Computed properties of ZrTi2VSi8 (Pmm2)

This crystal was derived from ZrTi2TaSi8 (Pmm2; itself made from TiSi2 by substitution) by replacing Ta by V.

How was it computed?
r2SCAN: meta-GGA DFT (VASP), gave the structure
PBEsol: plane-wave DFT (VASP), relaxed for itself
MACE-MPA-0: machine-learned potential, relaxed for itself
WC: plane-wave DFT with the Wu-Cohen GGA (Quantum ESPRESSO), at the r2SCAN geometry

Computing times, on virtual CPUs of a shared Intel Xeon server
Method | k-points | One run
r2SCAN (VASP) | 9×9×2 | not given
r2SCAN (GPAW) | 9×9×2 | 2.9 min on 8 CPUs
PBEsol (VASP) | 9×9×2 | not given
WC (Quantum ESPRESSO) | 9×9×2 | not given
rSCAN (VASP) | 9×9×2 | not given
MACE-MPA-0 | n/a | under 1 s on 1 CPU
One run is the wall time to compute the 12-atom cell from scratch, at fixed geometry with those k-points, plus any analysis of its bands, orbitals and charges, which differs between methods.

The density of states is a broadened average over interpolated bands, and can be 20% or more from the value at the Fermi level itself.

Where are the atoms?
data_ZrTi2VSi8
_symmetry_space_group_name_H-M 'Pmm2'
_symmetry_Int_Tables_number 25
_cell_length_a 3.537
_cell_length_b 3.583
_cell_length_c 13.731
_cell_angle_alpha 90
_cell_angle_beta 90
_cell_angle_gamma 90
loop_
_atom_site_label
_atom_site_fract_x
_atom_site_fract_y
_atom_site_fract_z
Si1 0.5 0 0.0631
Si2 0.5 0.5 0.9484
Si3 0.5 0 0.7602
Si4 0.5 0.5 0.252
Si5 0 0 0.5373
Si6 0 0.5 0.4248
Si7 0 0 0.2498
Si8 0 0.5 0.76
Ti1 0 0 0.9059
Ti2 0 0.5 0.1088
Zr1 0.5 0.5 0.6026
V1 0.5 0 0.3871

What is known of its stability?
At 0 K, MACE-MPA-0 finds no imaginary vibration in a supercell of 48 atoms.

What does the calculation predict?
Formation energy (eV/atom): r2SCAN gives −0.486, PBEsol gives −0.607, MACE-MPA-0 gives −0.509
Volume per atom (Å³): r2SCAN gives 14.50, PBEsol gives 14.24, MACE-MPA-0 gives 14.51
Bulk modulus (GPa): MACE-MPA-0 gives 132
Density of states within 0.4 eV of E_F (states/eV per atom): r2SCAN gives 0.37, PBEsol gives 0.42, WC gives 0.42

It has no band gap in r2SCAN, and the states at the Fermi level are mainly V d and Ti d.